Relaxed structures: BaPb2Ti3O9

One point defect at a time was put into BaPb2Ti3O9: O vacancy (site 4 of 9); Ba-on-Pb antisite (site 1 of 2). The perfect cell has 30 atoms. Its lattice was held, and the atoms relaxed.

BaPb2Ti3O9 (Pm), relaxed in r2SCAN (VASP):
{"group": "Pm", "cell": {"a": 5.743, "b": 3.919, "c": 8.894, "beta": 105.3}, "sites": [["Ba", "1a", 0.6971, 0, 0.3517], ["O", "1a", 0.1757, 0, 0.3306], ["O", "1a", 0.5038, 0, 0.004], ["O", "1a", 0.8334, 0, 0.6743], ["O", "1b", 0.005, 0.5, 0.5048], ["O", "1b", 0.1737, 0.5, 0.8385], ["O", "1b", 0.3433, 0.5, 0.1696], ["O", "1b", 0.4957, 0.5, 0.5008], ["O", "1b", 0.6657, 0.5, 0.8332], ["O", "1b", 0.8363, 0.5, 0.1668], ["Pb", "1a", 0.0822, 0, 0.0378], ["Pb", "1a", 0.4184, 0, 0.7031], ["Ti", "1b", 0.2051, 0.5, 0.3619], ["Ti", "1b", 0.5522, 0.5, 0.02], ["Ti", "1b", 0.8928, 0.5, 0.6932]]}

BaPb2Ti3O9 (Pm), relaxed in PBEsol (VASP):
{"group": "Pm", "cell": {"a": 5.675, "b": 3.909, "c": 8.832, "beta": 106.14}, "sites": [["Ba", "1a", 0.6973, 0, 0.3506], ["O", "1a", 0.1779, 0, 0.3324], ["O", "1a", 0.5045, 0, 0.0051], ["O", "1a", 0.8343, 0, 0.6745], ["O", "1b", 0.0072, 0.5, 0.5055], ["O", "1b", 0.1756, 0.5, 0.8407], ["O", "1b", 0.3446, 0.5, 0.171], ["O", "1b", 0.5028, 0.5, 0.5033], ["O", "1b", 0.666, 0.5, 0.8338], ["O", "1b", 0.8406, 0.5, 0.1692], ["Pb", "1a", 0.0757, 0, 0.0343], ["Pb", "1a", 0.411, 0, 0.7], ["Ti", "1b", 0.2054, 0.5, 0.3601], ["Ti", "1b", 0.5494, 0.5, 0.019], ["Ti", "1b", 0.8882, 0.5, 0.6909]]}

A neutral O vacancy (site 4 of 9) in BaPb2Ti3O9 (Pm), 30-atom cell, spin-polarized, relaxed in r2SCAN (VASP):
29
Lattice="-5.7416 3.9187 0.1111 -5.7416 -3.9187 0.1111 3.5612 0 8.5117" pbc="T T T"
O -2.861 -0.013 0.092
O -8.602 0.013 0.203
Ti -8.391 -1.959 0.315
Pb -5.363 -0.078 0.401
Ti -8.332 1.959 0.362
Pb -11.105 0.078 0.512
O -7.027 -1.959 1.545
O -4.155 -1.959 1.539
O -4.123 1.959 1.546
O -7.027 1.959 1.641
O 0.272 -0.011 2.888
O -5.47 0.011 2.999
Ba -2.484 0.021 3.059
Ti -5.261 1.959 3.056
Ti -5.32 -1.959 3.237
Ba -8.226 -0.021 3.17
O -3.898 -1.959 4.373
O -4.039 1.959 4.401
O -6.793 -1.959 4.474
O -2.376 -0.019 5.792
O -8.117 0.019 5.904
Pb 0.796 -0.089 5.991
Ti -2.118 1.959 6
Ti -2.285 -1.959 6.071
Pb -4.945 0.089 6.103
O -3.761 -1.959 7.221
O -0.836 -1.959 7.18
O -3.723 1.959 7.217
O -0.83 1.959 7.242

A neutral O vacancy (site 4 of 9) in BaPb2Ti3O9 (Pm), 30-atom cell, spin-polarized, relaxed in PBEsol (VASP):
29
Lattice="-5.6731 3.9088 0.1555 -5.6731 -3.9088 0.1555 3.4506 0 8.3927" pbc="T T T"
O -2.824 -0.01 0.124
O -8.497 0.01 0.279
Ti -8.307 -1.954 0.369
Pb -5.334 -0.074 0.406
Ti -8.25 1.954 0.416
Pb -11.007 0.074 0.561
O -6.933 -1.954 1.604
O -4.114 -1.954 1.561
O -4.08 1.954 1.571
O -6.941 1.954 1.706
O 0.262 -0.015 2.882
O -5.411 0.015 3.037
Ba -2.472 0.021 3.036
Ti -5.208 1.954 3.063
Ti -5.274 -1.954 3.231
Ba -8.145 -0.021 3.191
O -3.836 -1.954 4.363
O -3.97 1.954 4.407
O -6.723 -1.954 4.489
O -2.372 -0.021 5.752
Pb 0.671 -0.1 5.887
O -8.045 0.021 5.908
Ti -2.171 1.954 5.935
Ti -2.334 -1.954 6.01
Pb -5.002 0.1 6.043
O -0.871 -1.954 7.126
O -3.78 -1.954 7.172
O -3.733 1.954 7.182
O -0.878 1.954 7.19

A neutral Ba-on-Pb antisite (site 1 of 2) in BaPb2Ti3O9 (Pm), 30-atom cell, relaxed in r2SCAN (VASP):
30
Lattice="-5.7416 3.9187 0.1111 -5.7416 -3.9187 0.1111 3.5612 0 8.5117" pbc="T T T"
O -2.81 0 0.081
O -8.572 0 0.19
Ti -8.389 -1.935 0.347
Ti -8.389 1.935 0.347
Ba -11.316 0 0.364
Pb -5.362 0 0.458
O -7.049 -1.951 1.565
O -4.12 -1.925 1.559
O -4.12 1.925 1.559
O -7.049 1.951 1.565
O 0.299 0 2.883
O -5.457 0 2.962
Ba -2.506 0 3.06
Ti -5.333 -1.971 3.212
Ba -8.24 0 3.181
Ti -5.333 1.971 3.212
O -3.973 -1.955 4.393
O -3.973 1.955 4.393
O -6.812 -1.956 4.462
O -6.812 1.956 4.462
O -2.427 0 5.822
Ti -2.122 -1.945 5.964
O -8.146 0 5.975
Pb 0.853 0 6.019
Ti -2.122 1.945 5.964
Pb -4.858 0 6.122
O -3.708 -1.977 7.24
O -0.824 -1.945 7.199
O -0.824 1.945 7.199
O -3.708 1.977 7.24

A neutral Ba-on-Pb antisite (site 1 of 2) in BaPb2Ti3O9 (Pm), 30-atom cell, relaxed in PBEsol (VASP):
30
Lattice="-5.6731 3.9088 0.1555 -5.6731 -3.9088 0.1555 3.4506 0 8.3927" pbc="T T T"
O -2.778 0 0.114
O -8.466 0 0.265
Ti -8.301 -1.932 0.401
Ba -11.191 0 0.443
Ti -8.301 1.932 0.401
Pb -5.328 0 0.462
O -6.955 -1.949 1.626
O -4.08 -1.927 1.583
O -6.955 1.949 1.626
O -4.08 1.927 1.583
O 0.279 0 2.857
O -5.406 0 2.984
Ba -2.5 0 3.04
Ti -5.295 -1.964 3.204
Ba -8.165 0 3.204
Ti -5.295 1.964 3.204
O -3.931 -1.951 4.394
O -3.931 1.951 4.394
O -6.756 -1.951 4.473
O -6.756 1.951 4.473
O -2.439 0 5.783
Ti -2.165 -1.942 5.903
Pb 0.761 0 5.921
Ti -2.165 1.942 5.903
O -8.091 0 5.973
Pb -4.882 0 6.072
O -0.863 -1.941 7.148
O -0.863 1.941 7.148
O -3.72 -1.974 7.198
O -3.72 1.974 7.198
